Relaxed structures: VCo2Ni

Films of VCo2Ni with (0001) faces were cut to different thicknesses. Each has the bulk's composition, and bare surfaces. The in-plane lattice was held at the bulk's, and all atoms relaxed.

VCo2Ni (R-3m), spin-polarized, relaxed in PBEsol:
{"group": "R-3m", "cell": {"a": 4.944, "c": 17.944}, "sites": [["Co", "18h", 0.0073, 0.5037, 0.2226], ["Ni", "9e", 0, 0.5, 0], ["V", "3a", 0, 0, 0], ["V", "6c", 0, 0, 0.2153]]}

The (0001) surface of VCo2Ni (R-3m), 6.0 Å film, spin-polarized, relaxed in PBEsol (doubtful):
12
Lattice="4.9438 0 0 -2.4719 4.2815 0 0 0 17.2353" pbc="T T F"
V 0 0 6.607
Co -1.22 2.15 6.64
Co 1.22 2.15 6.64
Co 0 4.263 6.64
Ni 1.236 0.714 8.618
Ni 3.708 0.714 8.618
V 0 2.854 8.618
Ni 2.472 2.854 8.618
Co 0 1.445 10.595
V 2.472 1.427 10.628
Co -1.22 3.559 10.595
Co 1.22 3.559 10.595

The (0001) surface of VCo2Ni (R-3m), 6.0 Å film, spin-polarized, relaxed in r2SCAN (doubtful):
12
Lattice="4.9808 0 0 -2.4904 4.3135 0 0 0 17.2353" pbc="T T F"
V 0 0 6.559
Co -1.231 2.165 6.592
Co 1.231 2.165 6.592
Co 0 4.297 6.592
Ni 1.245 0.719 8.618
Ni 3.736 0.719 8.618
V 0 2.876 8.618
Ni 2.49 2.876 8.618
Co 0 1.454 10.643
Co -1.231 3.586 10.643
Co 1.231 3.586 10.643
V 2.49 1.438 10.677

The (0001) surface of VCo2Ni (R-3m), 12.0 Å film, spin-polarized, relaxed in PBEsol (doubtful):
24
Lattice="4.9438 0 0 -2.4719 4.2815 0 0 0 23.2167" pbc="T T F"
V 0 0 6.65
Co -1.22 2.15 6.628
Co 1.22 2.15 6.628
Co 0 4.263 6.628
Ni 1.242 0.717 8.607
Ni 3.702 0.717 8.607
Ni 2.472 2.848 8.607
V 0 2.854 8.565
Co 0 1.396 10.598
Co -1.263 3.583 10.598
Co 1.263 3.583 10.598
V 2.472 1.427 10.771
V 0 2.854 12.446
Co 1.209 0.698 12.619
Co 3.734 0.698 12.619
Co 2.472 2.885 12.619
Ni 0 1.434 14.61
Ni -1.23 3.565 14.61
Ni 1.23 3.565 14.61
V 2.472 1.427 14.652
V 0 0 16.567
Co 2.472 0.018 16.589
Co 1.252 2.131 16.589
Co 3.692 2.131 16.589

The (0001) surface of VCo2Ni (R-3m), 12.0 Å film, spin-polarized, relaxed in r2SCAN (doubtful):
24
Lattice="4.9808 0 0 -2.4904 4.3135 0 0 0 23.2167" pbc="T T F"
V 0 0 6.545
Co -1.231 2.165 6.555
Co 1.231 2.165 6.555
Co 0 4.297 6.555
Ni 1.25 0.721 8.578
Ni 3.731 0.721 8.578
V 0 2.876 8.552
Ni 2.49 2.871 8.578
Co 0 1.401 10.597
Co -1.277 3.613 10.597
Co 1.277 3.613 10.597
V 2.49 1.438 10.708
V 0 2.876 12.509
Co 1.214 0.701 12.62
Co 3.767 0.701 12.62
Co 2.49 2.912 12.62
Ni 0 1.443 14.638
Ni -1.241 3.592 14.638
Ni 1.241 3.592 14.638
V 2.49 1.438 14.665
V 0 0 16.671
Co 2.49 0.017 16.662
Co 1.259 2.148 16.662
Co 3.721 2.148 16.662

The (0001) surface of VCo2Ni (R-3m), 17.9 Å film, spin-polarized, relaxed in PBEsol (doubtful):
36
Lattice="4.9438 0 0 -2.4719 4.2815 0 0 0 29.1981" pbc="T T F"
V 0 0 6.643
Co -1.22 2.15 6.627
Co 1.22 2.15 6.627
Co 0 4.263 6.627
Ni 1.24 0.716 8.604
Ni 3.704 0.716 8.604
Ni 2.472 2.849 8.604
V 0 2.854 8.576
Co 0 1.398 10.596
Co -1.261 3.582 10.596
Co 1.261 3.582 10.596
V 2.472 1.427 10.76
V 0 2.854 12.474
Co 1.209 0.698 12.611
Co 3.735 0.698 12.611
Co 2.472 2.886 12.611
Ni 0 1.427 14.599
V 2.472 1.427 14.599
Ni -1.236 3.568 14.599
Ni 1.236 3.568 14.599
Co -1.209 2.156 16.587
Co 1.209 2.156 16.587
Co 0 4.25 16.587
V 0 0 16.724
V 2.472 1.427 18.438
Co 0 1.456 18.602
Co -1.211 3.553 18.602
Co 1.211 3.553 18.602
V 0 0 20.622
Ni 2.472 0.005 20.594
Ni 1.24 2.138 20.594
Ni 3.704 2.138 20.594
Co 1.22 0.704 22.571
Co 3.724 0.704 22.571
V 0 2.854 22.555
Co 2.472 2.873 22.571

The (0001) surface of VCo2Ni (R-3m), 17.9 Å film, spin-polarized, relaxed in r2SCAN (doubtful):
36
Lattice="4.9808 0 0 -2.4904 4.3135 0 0 0 29.1981" pbc="T T F"
V 0 0 6.503
Co -1.231 2.165 6.518
Co 1.231 2.165 6.518
Co 0 4.297 6.518
Ni 1.249 0.721 8.542
Ni 3.732 0.721 8.542
V 0 2.876 8.522
Ni 2.49 2.871 8.542
Co 0 1.402 10.559
Co -1.276 3.613 10.559
Co 1.276 3.613 10.559
V 2.49 1.438 10.671
V 0 2.876 12.469
Co 1.214 0.701 12.584
Co 3.766 0.701 12.584
Co 2.49 2.911 12.584
Ni 0 1.438 14.599
V 2.49 1.438 14.599
Ni -1.245 3.595 14.599
Ni 1.245 3.595 14.599
Co -1.214 2.175 16.614
Co 1.214 2.175 16.614
Co 0 4.278 16.614
V 0 0 16.73
V 2.49 1.438 18.527
Co 0 1.474 18.639
Co -1.214 3.577 18.639
Co 1.214 3.577 18.639
V 0 0 20.676
Ni 2.49 0.004 20.656
Ni 1.249 2.154 20.656
Ni 3.732 2.154 20.656
Co 1.231 0.711 22.68
Co 3.75 0.711 22.68
V 0 2.876 22.695
Co 2.49 2.892 22.68
